Crystal record: InSeS (P21/c)

The starting structure is a calculated one from the Alexandria database (agm001027977).

How was it computed?
Structure relaxed by r2SCAN in our DFT code. Also run on that structure: the hybrid HSE06 (our DFT code).

Computing times, on virtual CPUs of a shared AMD EPYC server
Method | k-points | One run
r2SCAN (our DFT code) | 5×3×4 | 63 s on 1 CPU
revTPSS (VASP) | 5×3×4 | not given
TASK (GPAW) | 5×3×4 | not given
HISS (our DFT code) | 3×2×2 | 73 s on 1 CPU
HSE06 (our DFT code) | 3×2×2 | 65 s on 1 CPU
One run is the wall time to compute the 12-atom cell from scratch, at fixed geometry with those k-points, plus any analysis of its bands, orbitals and charges, which differs between methods.

The formation energy's elemental references include the S8 molecule. For the thermal conductivity, force constants were fitted to randomly displaced supercells, with k-meshes of their own, for the phonons' Boltzmann equation with three-phonon, four-phonon and isotope scattering. The crystal is perfect, ordered and at its 0 K volume, and conduction and scattering by electrons are left out. With r2SCAN or PBEsol, half of about 90 measured crystals came within a fifth and nine in ten within a factor of 2, not counting the softest and most anharmonic, for which no value is given. Heat that tunnels between modes is added, by Wigner's formula. A random alloy can conduct several times less than an ordered one, and tens of times less if its masses differ widely. A learned potential lacks long-range dipole forces, and is typically 10 to 25% from DFT.

Where are the atoms?
The crystal is monoclinic (P21/c). Its primitive cell in POSCAR format:
InSeS
1.0
5.4647 0 0.0147
0 8.6839 0
-0.2331 0 6.7134
S Se In
4 4 4
Direct
0.1574 0.6621 0.0871
0.8426 0.3379 0.9129
0.8426 0.1621 0.4129
0.1574 0.8379 0.5871
0.3499 0.0939 0.0374
0.6501 0.9061 0.9626
0.6501 0.5939 0.4626
0.3499 0.4061 0.5374
0.0265 0.5769 0.745
0.9735 0.4231 0.255
0.9735 0.0769 0.755
0.0265 0.9231 0.245

What does the calculation predict?
Property | Method and value
Band gap (eV) | r2SCAN gives 1.66, HSE06 gives 2.14
Formation energy (eV/atom) | r2SCAN gives −0.538
Volume per atom (Å³) | r2SCAN gives 26.55
Mean lattice thermal conductivity at 300 K (W/(m K)) | r2SCAN gives 2.24

In r2SCAN the gap is indirect; the valence edge is mainly Se p and S p; the conduction edge is mainly Se p and In s. PBEsol in our DFT code disagrees on the mean lattice thermal conductivity at 300 K, giving 1.52 W/(m K). LDA in the program GPAW disagrees on the band gap, giving 1.11 eV.

What is known of its stability?
At 0 K, r2SCAN finds no imaginary vibration at the zone centre.